Relaxed structures: Zn5S3SeTe

In Zn5S3SeTe, every Zn atom was replaced by Mg, Cd, Hg or Pb. Each began in the structure of Zn5S3SeTe, and the atoms and the lattice relaxed within its symmetry.

Zn5S3SeTe (Imm2), relaxed in LDA (CP2K):
{"group": "Imm2", "cell": {"a": 3.909, "b": 3.909, "c": 27.351}, "sites": [["S", "2a", 0, 0, 0.0404], ["S", "2a", 0, 0, 0.4483], ["S", "2a", 0, 0, 0.8562], ["Se", "2a", 0, 0, 0.2583], ["Te", "2a", 0, 0, 0.6468], ["Zn", "2b", 0, 0.5, 0.0867], ["Zn", "2b", 0, 0.5, 0.3101], ["Zn", "2b", 0, 0.5, 0.4943], ["Zn", "2b", 0, 0.5, 0.7066], ["Zn", "2b", 0, 0.5, 0.9023]]}

Mg5S3SeTe (Imm2), relaxed in r2SCAN (VASP):
{"group": "Imm2", "cell": {"a": 4.177, "b": 4.178, "c": 28.913}, "sites": [["Mg", "2a", 0, 0, 0.0854], ["Mg", "2a", 0, 0, 0.3111], ["Mg", "2a", 0, 0, 0.4933], ["Mg", "2a", 0, 0, 0.7077], ["Mg", "2a", 0, 0, 0.9025], ["S", "2b", 0, 0.5, 0.039], ["S", "2b", 0, 0.5, 0.4479], ["S", "2b", 0, 0.5, 0.857], ["Se", "2b", 0, 0.5, 0.2596], ["Te", "2b", 0, 0.5, 0.6465]]}

Mg5S3SeTe (Imm2), relaxed in PBEsol (VASP):
{"group": "Imm2", "cell": {"a": 4.177, "b": 4.178, "c": 28.795}, "sites": [["Mg", "2a", 0, 0, 0.0851], ["Mg", "2a", 0, 0, 0.3114], ["Mg", "2a", 0, 0, 0.4932], ["Mg", "2a", 0, 0, 0.7076], ["Mg", "2a", 0, 0, 0.9026], ["S", "2b", 0, 0.5, 0.0388], ["S", "2b", 0, 0.5, 0.448], ["S", "2b", 0, 0.5, 0.8572], ["Se", "2b", 0, 0.5, 0.2597], ["Te", "2b", 0, 0.5, 0.6463]]}

Mg5S3SeTe (Imm2), relaxed in LDA (CP2K):
{"group": "Imm2", "cell": {"a": 4.168, "b": 4.169, "c": 28.752}, "sites": [["Mg", "2a", 0, 0, 0.0858], ["Mg", "2a", 0, 0, 0.3109], ["Mg", "2a", 0, 0, 0.4935], ["Mg", "2a", 0, 0, 0.7073], ["Mg", "2a", 0, 0, 0.9025], ["S", "2b", 0, 0.5, 0.0393], ["S", "2b", 0, 0.5, 0.448], ["S", "2b", 0, 0.5, 0.8569], ["Se", "2b", 0, 0.5, 0.2593], ["Te", "2b", 0, 0.5, 0.6465]]}

Cd5S3SeTe (Imm2), relaxed in r2SCAN (VASP):
{"group": "Imm2", "cell": {"a": 4.313, "b": 4.313, "c": 30.009}, "sites": [["Cd", "2a", 0, 0, 0.0877], ["Cd", "2a", 0, 0, 0.3095], ["Cd", "2a", 0, 0, 0.4945], ["Cd", "2a", 0, 0, 0.7062], ["Cd", "2a", 0, 0, 0.9022], ["S", "2b", 0, 0.5, 0.0409], ["S", "2b", 0, 0.5, 0.4483], ["S", "2b", 0, 0.5, 0.8559], ["Se", "2b", 0, 0.5, 0.258], ["Te", "2b", 0, 0.5, 0.647]]}

Cd5S3SeTe (Imm2), relaxed in PBEsol (VASP):
{"group": "Imm2", "cell": {"a": 4.27, "b": 4.271, "c": 29.824}, "sites": [["Cd", "2b", 0, 0.5, 0.0878], ["Cd", "2b", 0, 0.5, 0.3094], ["Cd", "2b", 0, 0.5, 0.4946], ["Cd", "2b", 0, 0.5, 0.706], ["Cd", "2b", 0, 0.5, 0.9022], ["S", "2a", 0, 0, 0.041], ["S", "2a", 0, 0, 0.4484], ["S", "2a", 0, 0, 0.8558], ["Se", "2a", 0, 0, 0.2578], ["Te", "2a", 0, 0, 0.6469]]}

Cd5S3SeTe (Imm2), relaxed in LDA (CP2K):
{"group": "Imm2", "cell": {"a": 4.246, "b": 4.246, "c": 29.616}, "sites": [["Cd", "2a", 0, 0, 0.088], ["Cd", "2a", 0, 0, 0.309], ["Cd", "2a", 0, 0, 0.4947], ["Cd", "2a", 0, 0, 0.7062], ["Cd", "2a", 0, 0, 0.902], ["S", "2b", 0, 0.5, 0.0412], ["S", "2b", 0, 0.5, 0.4484], ["S", "2b", 0, 0.5, 0.8556], ["Se", "2b", 0, 0.5, 0.2577], ["Te", "2b", 0, 0.5, 0.6471]]}

Hg5S3SeTe (Imm2), relaxed in PBEsol (VASP):
{"group": "Imm2", "cell": {"a": 4.305, "b": 4.306, "c": 30.099}, "sites": [["Hg", "2a", 0, 0, 0.0978], ["Hg", "2a", 0, 0, 0.2944], ["Hg", "2a", 0, 0, 0.5052], ["Hg", "2a", 0, 0, 0.6907], ["Hg", "2a", 0, 0, 0.9117], ["S", "2b", 0, 0.5, 0.0515], ["S", "2b", 0, 0.5, 0.4586], ["S", "2b", 0, 0.5, 0.6443], ["Se", "2b", 0, 0.5, 0.2426], ["Te", "2b", 0, 0.5, 0.853]]}

Hg5S3SeTe (Imm2), relaxed in LDA (CP2K):
{"group": "Imm2", "cell": {"a": 4.27, "b": 4.27, "c": 29.76}, "sites": [["Hg", "2b", 0, 0.5, 0.0978], ["Hg", "2b", 0, 0.5, 0.2939], ["Hg", "2b", 0, 0.5, 0.5054], ["Hg", "2b", 0, 0.5, 0.6905], ["Hg", "2b", 0, 0.5, 0.9123], ["S", "2a", 0, 0, 0.0516], ["S", "2a", 0, 0, 0.4589], ["S", "2a", 0, 0, 0.6442], ["Se", "2a", 0, 0, 0.2423], ["Te", "2a", 0, 0, 0.8531]]}
